MgZn4Se3Te2 (Cm)

The starting structure is that of ZnSe (F-43m), with 2/5 of the Se replaced by Te and 1/5 of the Zn replaced by Mg in one ordered arrangement.

r2SCAN: meta-GGA DFT (our DFT code), gave the structure
PBEsol: plane-wave DFT (our DFT code), relaxed for itself
PET-OMAD-S: machine-learned potential, relaxed for itself

Computing times, on virtual CPUs of a shared Intel Xeon (Granite Rapids) server
Method | k-points | One run
r2SCAN (our DFT code) | 7×7×7 | 94 s on 12 CPUs
r2SCAN (VASP) | 7×7×7 | not given
PBEsol (our DFT code) | 7×7×7 | 60 s on 12 CPUs
r2SCAN+D4 (our DFT code) | 7×7×7 | 62 s on 8 CPUs
PET-OMAD-S | n/a | under 1 s on 1 CPU
One run is the wall time to compute the 10-atom cell from scratch, at fixed geometry with those k-points, plus any analysis of its bands, orbitals and charges, which differs between methods.

Method | Formation energy (eV/atom) | Bulk modulus (GPa)
r2SCAN | −0.832 | n/a
PBEsol | −0.647 | n/a
PET-OMAD-S | −0.651 | 52

At 0 K, PET-OMAD-S finds no imaginary vibration in a supercell of 80 atoms.

data_MgZn4Se3Te2
_symmetry_space_group_name_H-M 'Cm'
_symmetry_Int_Tables_number 8
_cell_length_a 13.831
_cell_length_b 4.181
_cell_length_c 10.244
_cell_angle_alpha 90
_cell_angle_beta 119.6
_cell_angle_gamma 90
loop_
_atom_site_label
_atom_site_fract_x
_atom_site_fract_y
_atom_site_fract_z
Mg1 0.5878 0 0.3998
Zn1 0.0096 0 0.0128
Zn2 0.1938 0 0.8031
Zn3 0.4095 0 0.6034
Zn4 0.7974 0 0.1815
Se1 0.604 0 0.6623
Se2 0.9935 0 0.2425
Se3 0.2 0 0.0478
Te1 0.4013 0 0.8543
Te2 0.803 0 0.4426

Mg has 3 Se at 2.57 to 2.59 and 1 Te at 2.79 Å.